Relaxed structures: RbK4F5

The outermost plane of K on both faces of a (110) film of RbK4F5 was replaced by Na, Cs or Tl. The film has 30 atoms in its cell. They relaxed, at the in-plane lattice that an earlier step gave it.

A (110) film of RbK4F5, about 11 Å thick ({321} on the underlying cubic axes), relaxed in PBEsol:
30
Lattice="6.5764 0 0 -2.1889 8.2083 0 0 0 23.0425" pbc="T T F"
F 1.248 0.833 6.654
K 3.234 4.971 6.675
K -0.075 6.949 7.431
F 4.321 3.042 7.464
Rb 5.492 0.741 7.769
F 1.169 4.803 7.98
K 2.135 2.289 8.55
F 4.302 6.356 8.523
K -1.034 4.091 9.404
F 1.049 8.112 9.355
F 0.078 1.766 10.092
K 2.216 5.851 10.126
F 3.264 3.567 10.809
K -1.123 7.615 10.824
Rb 4.388 1.17 11.521
F 0.005 5.274 11.521
K 1.133 2.933 12.218
F 3.323 6.981 12.233
K 4.37 4.697 12.916
F 2.122 0.574 12.951
K 1.044 6.457 13.639
F 5.537 2.436 13.687
K 0.065 0.05 14.493
F 2.284 4.192 14.519
F -1.158 5.745 15.063
Rb 3.283 1.598 15.273
K 0.085 3.599 15.612
F 2.265 7.506 15.578
F 0.951 1.507 16.388
K 3.353 5.577 16.368

A (110) film of RbK4F5, about 11 Å thick ({321} on the underlying cubic axes), relaxed in r2SCAN:
30
Lattice="6.5764 0 0 -2.1889 8.2083 0 0 0 23.0425" pbc="T T F"
F 1.273 0.842 6.614
K 3.227 4.99 6.635
F 4.334 3.063 7.436
K -0.072 6.937 7.403
Rb 5.492 0.743 7.746
F 1.168 4.792 7.978
K 2.144 2.3 8.544
F 4.298 6.365 8.522
F 1.047 8.112 9.338
K -1.03 4.095 9.4
F 0.087 1.768 10.088
K 2.216 5.856 10.125
F 3.265 3.57 10.791
K -1.128 7.612 10.811
Rb 4.388 1.17 11.521
F 0.005 5.274 11.521
K 1.138 2.936 12.232
F 3.322 6.978 12.252
K 4.37 4.692 12.917
F 2.113 0.572 12.954
K 1.04 6.453 13.642
F 5.539 2.436 13.704
K 0.056 0.039 14.499
F 2.288 4.183 14.521
F -1.158 5.756 15.064
Rb 3.283 1.597 15.296
K 0.082 3.611 15.639
F 2.252 7.485 15.607
F 0.926 1.497 16.428
K 3.36 5.558 16.408

A (110) film of RbK4F5, about 11 Å thick ({321} on the underlying cubic axes), with Na for the outermost K, relaxed in PBEsol:
30
Lattice="6.5764 0 0 -2.1889 8.2083 0 0 0 22.7316" pbc="T T F"
F 1.233 0.793 6.561
Na 3.245 4.897 7.074
K -0.083 6.879 7.21
F 4.306 3.113 7.324
Rb 5.443 0.754 7.542
F 1.254 4.806 7.856
K 2.138 2.238 8.393
F 4.287 6.319 8.369
F 1.042 8.084 9.186
K -0.97 4.069 9.253
F 0.071 1.76 9.941
K 2.203 5.876 10.024
F 3.266 3.565 10.63
K -1.135 7.621 10.641
Rb 4.388 1.17 11.366
F 0.005 5.274 11.366
K 1.146 2.927 12.09
F 3.321 6.983 12.102
K 4.384 4.672 12.707
F 2.129 0.58 12.791
F 5.545 2.464 13.546
K 0.981 6.479 13.479
K 0.062 0.102 14.339
F 2.299 4.229 14.363
F -1.244 5.742 14.876
Rb 3.333 1.585 15.19
F 2.281 7.435 15.408
K 0.093 3.669 15.522
Na 3.341 5.651 15.658
F 0.967 1.547 16.171

A (110) film of RbK4F5, about 11 Å thick ({321} on the underlying cubic axes), with Na for the outermost K, relaxed in r2SCAN:
30
Lattice="6.5764 0 0 -2.1889 8.2083 0 0 0 22.7316" pbc="T T F"
F 1.256 0.801 6.532
Na 3.242 4.915 7.066
K -0.082 6.863 7.179
F 4.316 3.145 7.296
Rb 5.436 0.759 7.516
F 1.262 4.799 7.857
K 2.147 2.248 8.391
F 4.279 6.329 8.367
K -0.962 4.075 9.248
F 1.039 8.08 9.169
F 0.078 1.762 9.939
K 2.205 5.884 10.027
F 3.268 3.568 10.605
K -1.141 7.616 10.627
Rb 4.388 1.17 11.366
F 0.005 5.274 11.366
K 1.151 2.932 12.104
F 3.319 6.98 12.127
K 4.381 4.664 12.704
F 2.121 0.578 12.793
K 0.972 6.473 13.484
F 5.548 2.468 13.562
K 0.052 0.092 14.341
F 2.308 4.219 14.365
F -1.252 5.749 14.875
Rb 3.34 1.581 15.216
F 2.271 7.403 15.436
K 0.092 3.685 15.552
Na 3.344 5.633 15.666
F 0.943 1.538 16.199

A (110) film of RbK4F5, about 11 Å thick ({321} on the underlying cubic axes), with Cs for the outermost K, relaxed in PBEsol:
30
Lattice="6.5764 0 0 -2.1889 8.2083 0 0 0 22.7316" pbc="T T F"
Cs 3.219 4.997 6.104
F 1.261 0.853 6.477
F 4.326 3.017 7.297
K -0.071 6.97 7.29
Rb 5.514 0.725 7.636
F 1.135 4.79 7.817
K 2.135 2.306 8.407
F 4.32 6.37 8.388
K -1.058 4.101 9.248
F 1.055 8.122 9.201
F 0.078 1.767 9.935
K 2.223 5.843 9.949
F 3.263 3.567 10.658
K -1.117 7.61 10.676
Rb 4.388 1.17 11.366
F 0.005 5.274 11.366
K 1.127 2.938 12.056
F 3.324 6.981 12.073
F 2.121 0.573 12.797
K 4.363 4.705 12.783
F 5.531 2.426 13.531
K 1.069 6.447 13.484
K 0.064 0.034 14.325
F 2.267 4.178 14.344
F -1.125 5.758 14.914
Rb 3.262 1.615 15.095
K 0.081 3.578 15.442
F 2.261 7.531 15.435
F 0.938 1.486 16.255
Cs 3.368 5.551 16.627

A (110) film of RbK4F5, about 11 Å thick ({321} on the underlying cubic axes), with Cs for the outermost K, relaxed in r2SCAN:
30
Lattice="6.5764 0 0 -2.1889 8.2083 0 0 0 22.7316" pbc="T T F"
Cs 3.213 5.02 6.042
F 1.287 0.863 6.421
F 4.34 3.036 7.267
K -0.068 6.962 7.266
Rb 5.518 0.727 7.614
F 1.129 4.782 7.814
K 2.143 2.319 8.394
F 4.32 6.385 8.393
K -1.056 4.106 9.243
F 1.054 8.128 9.183
F 0.088 1.769 9.929
K 2.222 5.849 9.946
F 3.262 3.569 10.641
K -1.121 7.608 10.666
Rb 4.388 1.17 11.366
F 0.005 5.274 11.366
K 1.131 2.94 12.065
F 3.324 6.979 12.091
F 2.111 0.57 12.803
K 4.365 4.699 12.785
F 5.533 2.42 13.548
K 1.066 6.442 13.488
K 0.056 0.02 14.338
F 2.266 4.163 14.339
F -1.119 5.766 14.918
Rb 3.258 1.612 15.117
K 0.078 3.586 15.466
F 2.246 7.512 15.464
F 0.912 1.477 16.311
Cs 3.374 5.528 16.69

A (110) film of RbK4F5, about 11 Å thick ({321} on the underlying cubic axes), with Tl for the outermost K, relaxed in PBEsol:
30
Lattice="6.5764 0 0 -2.1889 8.2083 0 0 0 22.7316" pbc="T T F"
Tl 3.222 5.126 6.468
F 1.234 0.836 6.633
K -0.064 6.895 7.148
F 4.232 3.23 7.3
Rb 5.421 0.791 7.505
F 1.281 4.767 7.858
K 2.132 2.282 8.445
F 4.32 6.307 8.403
F 1.066 8.086 9.16
K -1.026 4.098 9.283
F 0.045 1.783 9.937
K 2.225 5.862 9.991
K -1.117 7.632 10.617
F 3.257 3.555 10.666
Rb 4.388 1.17 11.366
F 0.005 5.274 11.366
K 1.127 2.916 12.115
F 3.33 6.993 12.066
K 4.362 4.686 12.74
F 2.154 0.557 12.795
K 1.036 6.45 13.449
F 5.521 2.462 13.572
K 0.068 0.057 14.287
F 2.267 4.241 14.328
F -1.271 5.781 14.874
Rb 3.355 1.549 15.227
F 2.355 7.318 15.431
K 0.074 3.653 15.583
F 0.966 1.504 16.099
Tl 3.364 5.422 16.263

A (110) film of RbK4F5, about 11 Å thick ({321} on the underlying cubic axes), with Tl for the outermost K, relaxed in r2SCAN:
30
Lattice="6.5764 0 0 -2.1889 8.2083 0 0 0 22.7316" pbc="T T F"
Tl 3.204 5.147 6.437
F 1.258 0.848 6.606
K -0.065 6.877 7.114
F 4.227 3.27 7.28
Rb 5.412 0.801 7.477
F 1.286 4.758 7.855
F 4.308 6.316 8.39
K 2.146 2.283 8.451
F 1.063 8.079 9.141
K -1.012 4.105 9.271
F 0.052 1.784 9.935
K 2.226 5.867 9.992
F 3.259 3.559 10.647
K -1.122 7.626 10.601
Rb 4.388 1.17 11.366
F 0.005 5.274 11.366
K 1.133 2.922 12.131
F 3.327 6.989 12.084
K 4.361 4.681 12.74
F 2.147 0.556 12.797
K 1.022 6.443 13.46
F 5.523 2.469 13.59
K 0.054 0.057 14.281
F 2.278 4.232 14.341
F -1.275 5.79 14.876
Rb 3.363 1.539 15.255
F 2.359 7.278 15.452
K 0.076 3.671 15.618
F 0.941 1.492 16.126
Tl 3.383 5.401 16.295
